Relaxed structures: Yb2Pd2In

One point defect at a time was put into Yb2Pd2In: Pd vacancy; Yb-on-In antisite; Yb vacancy. The perfect cell has 40 atoms. Its lattice was held, and the atoms relaxed.

Yb2Pd2In (P4/mbm), relaxed in r2SCAN:
{"group": "P4/mbm", "cell": {"a": 7.496, "c": 3.873}, "sites": [["In", "2b", 0, 0, 0.5], ["Pd", "4h", 0.1316, 0.6316, 0.5], ["Yb", "4g", 0.1699, 0.3301, 0]]}

Yb2Pd2In (P4/mbm), relaxed in PBEsol:
{"group": "P4/mbm", "cell": {"a": 7.4, "c": 3.865}, "sites": [["In", "2b", 0, 0, 0.5], ["Pd", "4h", 0.1316, 0.6317, 0.5], ["Yb", "4g", 0.1696, 0.3304, 0]]}

A neutral Pd vacancy in Yb2Pd2In (P4/mbm), 40-atom cell, relaxed in r2SCAN:
{"group": "Imm2", "cell": {"a": 10.6, "b": 15.494, "c": 10.6}, "sites": [["In", "4c", 0.2448, 0.5, 0.248], ["In", "4c", 0.2499, 0.5, 0.7499], ["In", "8e", 0.25, 0.2502, 0.2503], ["Pd", "2a", 0, 0, 0.1266], ["Pd", "2b", 0, 0.5, 0.1299], ["Pd", "2b", 0, 0.5, 0.8676], ["Pd", "4c", 0.1316, 0, 0.5034], ["Pd", "4c", 0.1321, 0.5, 0.4984], ["Pd", "4d", 0, 0.2483, 0.8685], ["Pd", "4d", 0, 0.2497, 0.1313], ["Pd", "8e", 0.1312, 0.2494, 0.5011], ["Yb", "4d", 0, 0.1237, 0.6721], ["Yb", "4d", 0, 0.124, 0.3295], ["Yb", "4d", 0, 0.3747, 0.3303], ["Yb", "4d", 0, 0.3748, 0.6697], ["Yb", "8e", 0.17, 0.3746, 0.9995], ["Yb", "8e", 0.1704, 0.1248, 0.0004]]}

A neutral Pd vacancy in Yb2Pd2In (P4/mbm), 40-atom cell, relaxed in PBEsol:
{"group": "Imm2", "cell": {"a": 10.465, "b": 15.46, "c": 10.465}, "sites": [["In", "4c", 0.2447, 0.5, 0.2484], ["In", "4c", 0.2499, 0, 0.2499], ["In", "8e", 0.2498, 0.2501, 0.2504], ["Pd", "2a", 0, 0, 0.1258], ["Pd", "2b", 0, 0.5, 0.1296], ["Pd", "2b", 0, 0.5, 0.8673], ["Pd", "4c", 0.1318, 0, 0.5035], ["Pd", "4c", 0.1322, 0.5, 0.4987], ["Pd", "4d", 0, 0.2487, 0.8683], ["Pd", "4d", 0, 0.2495, 0.1314], ["Pd", "8e", 0.1313, 0.2493, 0.5011], ["Yb", "4d", 0, 0.1235, 0.6723], ["Yb", "4d", 0, 0.1238, 0.3298], ["Yb", "4d", 0, 0.3746, 0.3306], ["Yb", "4d", 0, 0.3747, 0.6693], ["Yb", "8e", 0.1697, 0.3746, 0.9996], ["Yb", "8e", 0.1699, 0.1248, 0.0001]]}

A neutral Yb-on-In antisite in Yb2Pd2In (P4/mbm), 40-atom cell, relaxed in r2SCAN:
{"group": "I4/m", "cell": {"a": 10.6, "c": 15.494}, "sites": [["In", "2b", 0, 0, 0.5], ["In", "4c", 0, 0.5, 0], ["In", "4d", 0, 0.5, 0.25], ["In", "4e", 0, 0, 0.2387], ["Pd", "8h", 0.1149, 0.7528, 0.5], ["Pd", "8h", 0.1228, 0.7486, 0], ["Pd", "16i", 0.118, 0.7522, 0.2477], ["Yb", "2a", 0, 0, 0], ["Yb", "16i", 0.0802, 0.2485, 0.373], ["Yb", "16i", 0.0819, 0.26, 0.1254]]}

A neutral Yb-on-In antisite in Yb2Pd2In (P4/mbm), 40-atom cell, relaxed in PBEsol:
{"group": "I4/m", "cell": {"a": 10.465, "c": 15.46}, "sites": [["In", "2b", 0, 0, 0.5], ["In", "4c", 0, 0.5, 0], ["In", "4d", 0, 0.5, 0.25], ["In", "4e", 0, 0, 0.2396], ["Pd", "8h", 0.1151, 0.7524, 0.5], ["Pd", "8h", 0.1225, 0.7481, 0], ["Pd", "16i", 0.118, 0.7521, 0.2477], ["Yb", "2a", 0, 0, 0], ["Yb", "16i", 0.0803, 0.2484, 0.3731], ["Yb", "16i", 0.0821, 0.2592, 0.1253]]}

A neutral Yb vacancy in Yb2Pd2In (P4/mbm), 40-atom cell, relaxed in r2SCAN:
{"group": "Imm2", "cell": {"a": 10.6, "b": 15.494, "c": 10.6}, "sites": [["In", "8e", 0.247, 0.1228, 0.253], ["In", "8e", 0.2475, 0.1211, 0.7484], ["Pd", "4d", 0, 0.1169, 0.8537], ["Pd", "4d", 0, 0.1233, 0.1281], ["Pd", "4d", 0, 0.3748, 0.132], ["Pd", "4d", 0, 0.3767, 0.8689], ["Pd", "8e", 0.1311, 0.126, 0.5065], ["Pd", "8e", 0.132, 0.3757, 0.499], ["Yb", "2a", 0, 0, 0.3403], ["Yb", "2b", 0, 0.5, 0.3303], ["Yb", "2b", 0, 0.5, 0.6695], ["Yb", "4c", 0.1688, 0, 0], ["Yb", "4c", 0.1707, 0.5, 0.0007], ["Yb", "4d", 0, 0.2487, 0.3316], ["Yb", "4d", 0, 0.2523, 0.6716], ["Yb", "8e", 0.168, 0.2483, 0.9973]]}

A neutral Yb vacancy in Yb2Pd2In (P4/mbm), 40-atom cell, relaxed in PBEsol:
{"group": "Imm2", "cell": {"a": 10.465, "b": 15.46, "c": 10.465}, "sites": [["In", "8e", 0.2471, 0.1233, 0.2529], ["In", "8e", 0.2481, 0.122, 0.7487], ["Pd", "4d", 0, 0.1163, 0.8531], ["Pd", "4d", 0, 0.1231, 0.1273], ["Pd", "4d", 0, 0.3749, 0.1324], ["Pd", "4d", 0, 0.3768, 0.869], ["Pd", "8e", 0.1311, 0.1259, 0.5065], ["Pd", "8e", 0.1321, 0.3754, 0.4993], ["Yb", "2a", 0, 0, 0.3403], ["Yb", "2b", 0, 0.5, 0.331], ["Yb", "2b", 0, 0.5, 0.6692], ["Yb", "4c", 0.169, 0, 0.9999], ["Yb", "4c", 0.1705, 0.5, 0.0008], ["Yb", "4d", 0, 0.2484, 0.3318], ["Yb", "4d", 0, 0.2523, 0.6716], ["Yb", "8e", 0.1675, 0.2483, 0.9972]]}
